Relaxed structures: BaCa

Films of BaCa with (100) faces were cut to different thicknesses. Each has the bulk's composition, and bare surfaces. The in-plane lattice was held at the bulk's, and all atoms relaxed.

The (100) surface of BaCa (P4/nmm), 7.0 Å film, relaxed in r2SCAN:
6
Lattice="4.8325 0 0 0 9.1865 0 0 0 17.6658" pbc="T T F"
Ba 2.416 1.226 6.239
Ca 2.416 5.662 6.615
Ca 0 3.495 8.833
Ba 0 7.996 8.833
Ca 2.416 5.662 11.051
Ba 2.416 1.226 11.427

The (100) surface of BaCa (P4/nmm), 7.0 Å film, relaxed in PBEsol:
6
Lattice="4.6658 0 0 0 8.983 0 0 0 17.6658" pbc="T T F"
Ba 2.333 1.19 6.331
Ca 2.333 5.543 6.664
Ca 0 3.421 8.833
Ba 0 7.819 8.833
Ca 2.333 5.543 11.002
Ba 2.333 1.19 11.335

The (100) surface of BaCa (P4/nmm), 11.7 Å film, relaxed in r2SCAN:
10
Lattice="4.8325 0 0 0 9.1865 0 0 0 22.3316" pbc="T T F"
Ba 2.416 1.237 6.183
Ca 2.416 5.653 6.434
Ca 0 3.587 8.747
Ba 0 7.893 8.832
Ba 2.416 1.345 11.166
Ca 2.416 5.552 11.166
Ba 0 7.893 13.5
Ca 0 3.587 13.584
Ca 2.416 5.653 15.897
Ba 2.416 1.237 16.148

The (100) surface of BaCa (P4/nmm), 11.7 Å film, relaxed in PBEsol:
10
Lattice="4.6658 0 0 0 8.983 0 0 0 22.3316" pbc="T T F"
Ba 2.333 1.197 6.347
Ca 2.333 5.54 6.556
Ca 0 3.511 8.838
Ba 0 7.72 8.925
Ba 2.333 1.306 11.166
Ca 2.333 5.432 11.166
Ba 0 7.72 13.407
Ca 0 3.511 13.494
Ca 2.333 5.54 15.776
Ba 2.333 1.197 15.985

The (100) surface of BaCa (P4/nmm), 14.0 Å film, relaxed in r2SCAN:
12
Lattice="4.8325 0 0 0 9.1865 0 0 0 24.6645" pbc="T T F"
Ba 2.416 1.244 6.16
Ca 2.416 5.666 6.373
Ca 0 3.613 8.684
Ba 0 7.877 8.792
Ba 2.416 1.344 11.088
Ca 2.416 5.554 11.121
Ca 0 3.632 13.544
Ba 0 7.843 13.576
Ba 2.416 1.309 15.873
Ca 2.416 5.573 15.981
Ca 0 3.521 18.291
Ba 0 7.942 18.504

The (100) surface of BaCa (P4/nmm), 14.0 Å film, relaxed in PBEsol:
12
Lattice="4.6658 0 0 0 8.983 0 0 0 24.6645" pbc="T T F"
Ba 2.333 1.208 6.385
Ca 2.333 5.548 6.541
Ca 0 3.542 8.834
Ba 0 7.698 8.927
Ba 2.333 1.293 11.131
Ca 2.333 5.444 11.183
Ca 0 3.539 13.482
Ba 0 7.69 13.533
Ba 2.333 1.285 15.738
Ca 2.333 5.441 15.83
Ca 0 3.435 18.123
Ba 0 7.775 18.279
